Computed properties of PtNiAgAl3 (P4mm)

PtNiAgAl3 was modelled from PtNiCuAl3 (P4mm; itself made from NiAl by substitution) by replacing Cu by Ag.

r2SCAN: meta-GGA DFT (our DFT code), gave the structure
HSE06: hybrid DFT (our DFT code), relaxed for itself
PBEsol: plane-wave DFT (our DFT code), relaxed for itself
MACE-MPA-0: machine-learned potential, relaxed for itself

Computing times, on virtual CPUs of a shared AMD EPYC server
Method | k-points | One run
r2SCAN (our DFT code) | 12×12×4 | 63 s on 1 CPU
r2SCAN (VASP) | 12×12×4 | not given
PBEsol (our DFT code) | 12×12×4 | 36 s on 1 CPU
SCAN (VASP) | 12×12×4 | not given
r2SCAN-L (VASP) | 12×12×4 | not given
HSE06 (our DFT code) | 10×10×3 | 91 s on 2 CPUs
MACE-MPA-0 | n/a | under 1 s on 1 CPU
PBEsol+DMFT (w2dynamics) | 16×16×6 | not given
One run is the wall time to compute the 6-atom cell from scratch, at fixed geometry with those k-points, plus any analysis of its bands, orbitals and charges, which differs between methods. DMFT's k-points and times are for primitive cells, which can have fewer atoms, and one run covers its bands and all the iterations of its loop.

The properties listed below are for a state with no moment on Ni. HSE06 tends to make a metal's bands too wide and its moments too large, so a GGA is often nearer to measurement. The density of states is a broadened average over interpolated bands, and can be 20% or more from the value at the Fermi level itself.

Property | Method and value
Formation energy (eV/atom) | r2SCAN gives −0.557, HSE06 gives −0.620, PBEsol gives −0.561, MACE-MPA-0 gives −0.548
Volume per atom (Å³) | r2SCAN gives 14.10, HSE06 gives 14.16, PBEsol gives 13.98, MACE-MPA-0 gives 14.35
Bulk modulus (GPa) | HSE06 gives 142, PBEsol gives 151, MACE-MPA-0 gives 124
Density of states at E_F (states/eV per atom) | r2SCAN gives 0.28, HSE06 gives 0.22, PBEsol gives 0.29
Shear modulus (GPa) | PBEsol gives 45, MACE-MPA-0 gives 38
Debye temperature from elasticity (K) | PBEsol gives 314, MACE-MPA-0 gives 290
Highest phonon at Γ (cm⁻¹) | r2SCAN gives 368, HSE06 gives 370, PBEsol gives 363, MACE-MPA-0 gives 315

It has no band gap in r2SCAN. It has none in HSE06 either. The force field EAM has no result, as it relaxes the parent to another structure. Dynamical mean-field theory (PBEsol+DMFT in w2dynamics; U = 8.5 eV and J = 0.93 eV on Ni d) describes the paramagnet at 600 K. Such results depend on U and J. The paramagnet is a Fermi liquid. It has a mass enhancement of 1.0 and no large unscreened d moment.

At 0 K, r2SCAN finds no imaginary vibration at the zone centre.

The crystal is tetragonal (P4mm). Its primitive cell in extended XYZ format, in Å:
6
Lattice="2.9855 0 0 0 2.9855 0 0 0 9.4905" pbc="T T T"
Al 1.493 1.493 7.595
Al 1.493 1.493 4.891
Al 1.493 1.493 1.749
Ni 0 0 6.288
Ag 0 0 9.399
Pt 0 0 3.296